Crystal record: Pb3Si5C4 (P3m1)

This crystal was modelled from Sn3Si5C4 (P3m1; itself made from Si by substitution) by replacing Sn by Pb.

PBEsol: plane-wave DFT (GPAW), gave the structure
PET-OMat-S: machine-learned potential, relaxed for itself

Computing times, on virtual CPUs of a shared server
Method | k-points | One run
PBEsol (GPAW) | 11×11×2 | 95 s on 4 CPUs
LAK (VASP) | 11×11×2 | not given
PET-OMat-S | n/a | under 1 s on 1 CPU
One run is the wall time to compute the 12-atom cell from scratch, at fixed geometry with those k-points, plus any analysis of its bands, orbitals and charges, which differs between methods.

A machine-learned potential finds that this structure, once disturbed, distorts and gains at least 53 meV per atom. The density of states is a broadened average over interpolated bands, and can be 20% or more from the value at the Fermi level itself. The formation energy's elemental references include diamond-cubic C. The k-mesh alone can make changes of about 3% in the density of states, so its trend here is hardly resolved.

The crystal is trigonal (P3m1). Its primitive cell in extended XYZ format, in Å:
12
Lattice="3.3602 0 0 -1.6801 2.91 0 0 0 20.8203" pbc="T T T"
C 1.68 0.97 5.387
C 0 1.94 15.481
C 0 1.94 17.109
C 1.68 0.97 19.614
Si 1.68 0.97 3.613
Si 0 1.94 2.412
Si 1.68 0.97 12.431
Si 1.68 0.97 14.805
Si 1.68 0.97 17.763
Pb 0 1.94 20.597
Pb 0 1.94 6.579
Pb 0 1.94 9.951

Formation energy (eV/atom): PBEsol gives 0.717, PET-OMat-S gives 0.733
Volume per atom (Å³): PBEsol gives 16.97, PET-OMat-S gives 17.66
Density of states within 0.4 eV of E_F (states/eV per atom): PBEsol gives 0.20

It has no band gap in PBEsol, and the states at the Fermi level are mainly Si p and C p.

At 0 K, PET-OMat-S finds almost no stiffness against one strain. In PBEsol it is unstable against its elements.